Relaxed structures: Co6HfZr2Si6

A uniaxial stress strained Co6HfZr2Si6 along [100]. Positive strain is tensile. Indices refer to the conventional cell of the ordered crystal (C2/m). On the tetragonal axes of the simpler crystal in which Zr and Hf aren't told apart, [100] is of the type <101>. The atoms and the rest of the lattice relaxed, so that the only stress is the imposed one.

Co6HfZr2Si6 (C2/m), relaxed in PBE (VASP):
{"group": "C2/m", "cell": {"a": 10.344, "b": 3.738, "c": 11.213, "beta": 111.19}, "sites": [["Co", "4i", 0.2491, 0, 0.2491], ["Co", "4i", 0.2494, 0.5, 0.0828], ["Co", "4i", 0.2498, 0.5, 0.4164], ["Hf", "2a", 0, 0, 0], ["Si", "4i", 0.1214, 0.5, 0.2068], ["Si", "4i", 0.1216, 0.5, 0.8739], ["Si", "4i", 0.122, 0.5, 0.5409], ["Zr", "4i", 0.0002, 0, 0.6669]]}

Co6HfZr2Si6 (C2/m), relaxed in MS2 (GPAW):
{"group": "C2/m", "cell": {"a": 10.276, "b": 3.709, "c": 11.124, "beta": 111.13}, "sites": [["Co", "4i", 0.2494, 0, 0.2491], ["Co", "4i", 0.2497, 0.5, 0.4163], ["Co", "4i", 0.2497, 0.5, 0.0828], ["Hf", "2a", 0, 0, 0], ["Si", "4i", 0.1209, 0.5, 0.874], ["Si", "4i", 0.121, 0.5, 0.2064], ["Si", "4i", 0.1216, 0.5, 0.5408], ["Zr", "4i", 0, 0, 0.667]]}

Co6HfZr2Si6 (C2/m), relaxed in LDA (SIESTA):
{"group": "C2/m", "cell": {"a": 10.173, "b": 3.676, "c": 11.029, "beta": 111.19}, "sites": [["Co", "4i", 0.2493, 0, 0.249], ["Co", "4i", 0.2496, 0.5, 0.0828], ["Co", "4i", 0.2497, 0.5, 0.4162], ["Hf", "2a", 0, 0, 0], ["Si", "4i", 0.1215, 0.5, 0.8742], ["Si", "4i", 0.1216, 0.5, 0.2065], ["Si", "4i", 0.1222, 0.5, 0.541], ["Zr", "4i", 0.0001, 0, 0.6671]]}

Co6HfZr2Si6 (C2/m), -1.5% uniaxial strain along [100], relaxed in PBE (VASP):
{"group": "C2/m", "cell": {"a": 10.189, "b": 3.755, "c": 11.237, "beta": 110.9}, "sites": [["Co", "4i", 0.249, 0, 0.2494], ["Co", "4i", 0.2496, 0.5, 0.0825], ["Co", "4i", 0.25, 0.5, 0.4161], ["Hf", "2a", 0, 0, 0], ["Si", "4i", 0.1219, 0.5, 0.2074], ["Si", "4i", 0.122, 0.5, 0.8745], ["Si", "4i", 0.1225, 0.5, 0.5415], ["Zr", "4i", 0.0002, 0, 0.6669]]}

Co6HfZr2Si6 (C2/m), -1.5% uniaxial strain along [100], relaxed in LDA (SIESTA):
{"group": "C2/m", "cell": {"a": 10.021, "b": 3.695, "c": 11.054, "beta": 110.9}, "sites": [["Co", "4i", 0.2491, 0, 0.2492], ["Co", "4i", 0.2499, 0.5, 0.0825], ["Co", "4i", 0.2499, 0.5, 0.4159], ["Hf", "2a", 0, 0, 0], ["Si", "4i", 0.1219, 0.5, 0.8748], ["Si", "4i", 0.1222, 0.5, 0.2071], ["Si", "4i", 0.1227, 0.5, 0.5416], ["Zr", "4i", 0.0001, 0, 0.6671]]}

Co6HfZr2Si6 (C2/m), -0.75% uniaxial strain along [100], relaxed in PBE (VASP):
{"group": "C2/m", "cell": {"a": 10.266, "b": 3.746, "c": 11.224, "beta": 111.04}, "sites": [["Co", "4i", 0.2491, 0, 0.2493], ["Co", "4i", 0.2495, 0.5, 0.0826], ["Co", "4i", 0.2499, 0.5, 0.4162], ["Hf", "2a", 0, 0, 0], ["Si", "4i", 0.1216, 0.5, 0.2071], ["Si", "4i", 0.1217, 0.5, 0.8742], ["Si", "4i", 0.1222, 0.5, 0.5412], ["Zr", "4i", 0.0002, 0, 0.6669]]}

Co6HfZr2Si6 (C2/m), -0.75% uniaxial strain along [100], relaxed in LDA (SIESTA):
{"group": "C2/m", "cell": {"a": 10.097, "b": 3.685, "c": 11.041, "beta": 111.04}, "sites": [["Co", "4i", 0.2492, 0, 0.2491], ["Co", "4i", 0.2498, 0.5, 0.0826], ["Co", "4i", 0.2498, 0.5, 0.4161], ["Hf", "2a", 0, 0, 0], ["Si", "4i", 0.1217, 0.5, 0.8745], ["Si", "4i", 0.1219, 0.5, 0.2068], ["Si", "4i", 0.1224, 0.5, 0.5413], ["Zr", "4i", 0.0001, 0, 0.6671]]}

Co6HfZr2Si6 (C2/m), +0.75% uniaxial strain along [100], relaxed in PBE (VASP):
{"group": "C2/m", "cell": {"a": 10.421, "b": 3.729, "c": 11.204, "beta": 111.34}, "sites": [["Co", "4i", 0.2492, 0, 0.249], ["Co", "4i", 0.2493, 0.5, 0.0829], ["Co", "4i", 0.2496, 0.5, 0.4165], ["Hf", "2a", 0, 0, 0], ["Si", "4i", 0.1212, 0.5, 0.2065], ["Si", "4i", 0.1214, 0.5, 0.8737], ["Si", "4i", 0.1219, 0.5, 0.5407], ["Zr", "4i", 0.0002, 0, 0.6669]]}

Co6HfZr2Si6 (C2/m), +0.75% uniaxial strain along [100], relaxed in LDA (SIESTA):
{"group": "C2/m", "cell": {"a": 10.25, "b": 3.668, "c": 11.02, "beta": 111.33}, "sites": [["Co", "4i", 0.2494, 0, 0.2488], ["Co", "4i", 0.2495, 0.5, 0.0829], ["Co", "4i", 0.2496, 0.5, 0.4164], ["Hf", "2a", 0, 0, 0], ["Si", "4i", 0.1213, 0.5, 0.8739], ["Si", "4i", 0.1214, 0.5, 0.2063], ["Si", "4i", 0.122, 0.5, 0.5408], ["Zr", "4i", 0.0001, 0, 0.6671]]}

Co6HfZr2Si6 (C2/m), +1.5% uniaxial strain along [100], relaxed in PBE (VASP):
{"group": "C2/m", "cell": {"a": 10.499, "b": 3.721, "c": 11.197, "beta": 111.49}, "sites": [["Co", "4i", 0.2491, 0.5, 0.0831], ["Co", "4i", 0.2493, 0, 0.2489], ["Co", "4i", 0.2495, 0.5, 0.4166], ["Hf", "2a", 0, 0, 0], ["Si", "4i", 0.121, 0.5, 0.2063], ["Si", "4i", 0.1213, 0.5, 0.8735], ["Si", "4i", 0.1217, 0.5, 0.5405], ["Zr", "4i", 0.0001, 0, 0.6669]]}

Co6HfZr2Si6 (C2/m), +1.5% uniaxial strain along [100], relaxed in MS2 (GPAW):
{"group": "C2/m", "cell": {"a": 10.43, "b": 3.693, "c": 11.111, "beta": 111.45}, "sites": [["Co", "4i", 0.2494, 0.5, 0.4165], ["Co", "4i", 0.2494, 0.5, 0.0831], ["Co", "4i", 0.2495, 0, 0.2488], ["Hf", "2a", 0, 0, 0], ["Si", "4i", 0.1207, 0.5, 0.2059], ["Si", "4i", 0.1207, 0.5, 0.8736], ["Si", "4i", 0.1213, 0.5, 0.5404], ["Zr", "4i", 0.0001, 0, 0.667]]}

Co6HfZr2Si6 (C2/m), +1.5% uniaxial strain along [100], relaxed in LDA (SIESTA):
{"group": "C2/m", "cell": {"a": 10.326, "b": 3.66, "c": 11.012, "beta": 111.48}, "sites": [["Co", "4i", 0.2494, 0.5, 0.083], ["Co", "4i", 0.2494, 0.5, 0.4165], ["Co", "4i", 0.2494, 0, 0.2487], ["Hf", "2a", 0, 0, 0], ["Si", "4i", 0.1211, 0.5, 0.206], ["Si", "4i", 0.1212, 0.5, 0.8737], ["Si", "4i", 0.1218, 0.5, 0.5406], ["Zr", "4i", 0.0001, 0, 0.667]]}

Co6HfZr2Si6 (C2/m), +1.5% uniaxial strain along [100], other dimensions held, relaxed in PBE (VASP):
{"group": "C2/m", "cell": {"a": 10.499, "b": 3.738, "c": 11.235, "beta": 111.48}, "sites": [["Co", "4i", 0.2492, 0.5, 0.083], ["Co", "4i", 0.2492, 0, 0.2489], ["Co", "4i", 0.2496, 0.5, 0.4166], ["Hf", "2a", 0, 0, 0], ["Si", "4i", 0.1212, 0.5, 0.2064], ["Si", "4i", 0.1215, 0.5, 0.8736], ["Si", "4i", 0.122, 0.5, 0.5406], ["Zr", "4i", 0.0002, 0, 0.6669]]}

Co6HfZr2Si6 (C2/m), +1.5% uniaxial strain along [100], other dimensions held, relaxed in LDA (SIESTA):
{"group": "C2/m", "cell": {"a": 10.326, "b": 3.676, "c": 11.051, "beta": 111.48}, "sites": [["Co", "4i", 0.2494, 0, 0.2487], ["Co", "4i", 0.2495, 0.5, 0.083], ["Co", "4i", 0.2495, 0.5, 0.4165], ["Hf", "2a", 0, 0, 0], ["Si", "4i", 0.1214, 0.5, 0.8738], ["Si", "4i", 0.1214, 0.5, 0.2061], ["Si", "4i", 0.1221, 0.5, 0.5407], ["Zr", "4i", 0.0001, 0, 0.6671]]}
